Relaxed structures: TiMoN2

Biaxial strain was applied to TiMoN2 in the (0001) plane. Positive strain is tensile. The atoms and the rest of the lattice relaxed, so that the only stress is the imposed one.

TiMoN2 (P-6m2), -0.8% biaxial strain in the (0001) plane, relaxed in PBE (Quantum ESPRESSO):
{"group": "P-6m2", "cell": {"a": 2.843, "c": 5.594}, "sites": [["Mo", "1a", 0, 0, 0], ["N", "2h", "1/3", "2/3", 0.2444], ["Ti", "1b", 0, 0, 0.5]]}

TiMoN2 (P-6m2), +0.8% biaxial strain in the (0001) plane, relaxed in PBE (Quantum ESPRESSO):
{"group": "P-6m2", "cell": {"a": 2.889, "c": 5.562}, "sites": [["Mo", "1a", 0, 0, 0], ["N", "2h", "1/3", "2/3", 0.2446], ["Ti", "1b", 0, 0, 0.5]]}

TiMoN2 (P-6m2), +1.6% biaxial strain in the (0001) plane, relaxed in PBE (Quantum ESPRESSO):
{"group": "P-6m2", "cell": {"a": 2.912, "c": 5.546}, "sites": [["Mo", "1a", 0, 0, 0], ["N", "2h", "1/3", "2/3", 0.2447], ["Ti", "1b", 0, 0, 0.5]]}

TiMoN2 (P-6m2), +1.6% biaxial strain in the (0001) plane, other dimensions held, relaxed in PBE (Quantum ESPRESSO):
{"group": "P-6m2", "cell": {"a": 2.912, "c": 5.577}, "sites": [["Mo", "1a", 0, 0, 0], ["N", "2h", "1/3", "2/3", 0.244], ["Ti", "1b", 0, 0, 0.5]]}
